Relaxed structures: FeCoB

Films of FeCoB with (010) faces were cut to different thicknesses. Each has the bulk's composition, and bare surfaces. Indices refer to the conventional cell of the ordered crystal (Ima2). On the tetragonal axes of the simpler crystal in which Fe and Co aren't told apart, (010) is of the type {100}. The in-plane lattice was held at the bulk's, and all atoms relaxed.

The (010) surface of FeCoB (Ima2), 5.0 Å film, spin-polarized, relaxed in PBEsol (VASP):
12
Lattice="4.1479 0 0 0 4.9681 0 0 0 17.1191" pbc="T T F"
Fe 3.111 4.63 6.547
Co 1.037 2.711 6.66
B 2.169 1.269 7.433
B 4.052 1.269 7.433
Co 3.111 2.945 8.03
Fe 1.037 4.563 8.002
Co 3.111 0.461 9.089
Fe 1.037 2.079 9.117
B 2.169 3.753 9.686
B 4.052 3.753 9.686
Co 1.037 0.227 10.459
Fe 3.111 2.146 10.572

The (010) surface of FeCoB (Ima2), 7.5 Å film, spin-polarized, relaxed in PBEsol (VASP):
18
Lattice="4.1479 0 0 0 4.9681 0 0 0 19.6069" pbc="T T F"
Fe 3.111 4.593 6.565
Co 1.037 2.739 6.658
B 2.189 1.267 7.408
B 4.033 1.267 7.408
Fe 1.037 4.566 8.017
Co 3.111 2.949 8.109
Fe 1.037 2.072 9.008
Co 3.111 0.399 9.052
B 0 3.748 9.803
B 2.074 3.748 9.803
Co 1.037 0.399 10.555
Fe 3.111 2.072 10.599
Co 1.037 2.949 11.498
Fe 3.111 4.566 11.59
B 0.115 1.267 12.199
B 1.959 1.267 12.199
Co 3.111 2.739 12.949
Fe 1.037 4.593 13.041

The (010) surface of FeCoB (Ima2), 10.0 Å film, spin-polarized, relaxed in PBEsol (VASP):
24
Lattice="4.1479 0 0 0 4.9681 0 0 0 22.0947" pbc="T T F"
Fe 3.111 4.586 6.566
Co 1.037 2.739 6.656
B 2.187 1.261 7.4
B 4.035 1.261 7.4
Fe 1.037 4.562 8.022
Co 3.111 2.939 8.114
Fe 1.037 2.058 9.005
Co 3.111 0.404 9.051
B 0.025 3.749 9.793
B 2.049 3.749 9.793
Co 1.037 0.422 10.62
Fe 3.111 2.078 10.606
Co 1.037 2.906 11.474
Fe 3.111 4.562 11.489
B 0.025 1.265 12.302
B 2.049 1.265 12.302
Co 3.111 2.888 13.044
Fe 1.037 4.542 13.089
Co 3.111 0.455 13.98
Fe 1.037 2.078 14.073
B 2.187 3.745 14.695
B 4.035 3.745 14.695
Co 1.037 0.255 15.439
Fe 3.111 2.102 15.529
